Magnetic moments of Ba2VIrO6 (Fm-3m)

The starting structure is that of Ba2FeReO6 (Fm-3m), with Fe replaced by V, and Re replaced by Ir.

VASP relaxed the atoms and the lattice in PBE+U, with PBE PAW potentials (O, V_pv, Ba_sv_GW, Ir), a 520 eV cutoff, Gaussian smearing of 0.05 eV, U = 3.25 eV on V d and 5×5×5 k-points along the computed cell's own vectors. r2SCAN was run once at that geometry, with no U, from the same starting spins. The spins are collinear and spin–orbit coupling is left out, so no moment has an orbital part. An atom's moment is the part within a sphere round it, so the atoms' moments needn't add up to the cell's.

Computing times, on virtual CPUs of a shared Intel Xeon server
Method | k-points | Work | Runs | Total CPU time
PBE+U (VASP) | 5×5×5 | 1 cell of 10 atoms, relaxed | 8 | 2 h
r2SCAN (VASP) | 5×5×5 | 1 cell of 10 atoms, fixed geometry | 1 | 4.7 min
A total includes any relaxation, mostly from another method's geometry, and further runs for band edges, spin states, other properties or references, whose cells and meshes can differ.

The PBE+U formation energy is against the pure elements, each relaxed by the same method but with no U on V. It includes the fitted corrections of Wang et al. (2021) that the Materials Project uses: −0.687 eV for each O and −1.700 eV for each V. In a test on known compounds, such values lay typically 0.05 eV per atom from measured enthalpies, and over 0.18 in one case of ten. It doesn't show whether the crystal is stable against other compounds.

Property | Method and value
Net spin moment of the 10-atom cell | PBE+U gives 0.00 μB, r2SCAN gives 0.00 μB
Formation energy | PBE+U gives −2.429 eV/atom
Volume | PBE+U gives 12.87 Å³ per atom

In PBE+U the state given has no atom with a moment of 0.1 μB or more, and a gap at the computed k-points. Its spins started with sizes of 3 μB on V and 1 μB on Ir. The crystal was first relaxed from a start with parallel spins, and two other patterns of signs were then tried at that geometry. Both ended with much the same moments as the first. An order that wasn't tried may lie lower. The relaxation kept the symmetry of the atoms and their starting spins. Any distortions of under 0.02 Å were then averaged out.

The crystal is cubic, Fm-3m (No. 225), with a = 8.014 Å. These and the sites are of the conventional cell, and the computed one has 10 atoms.

Element | Site | Position | Spin moment in PBE+U (μB) | Spin moment in r2SCAN (μB)
O | 24e | 0, 0, 0.2425 | 0.00 | 0.00
V | 4a | 0, 0, 0 | 0.00 | 0.00
Ba | 8c | 1/4, 1/4, 1/4 | 0.00 | 0.00
Ir | 4b | 0, 0, 1/2 | 0.00 | 0.00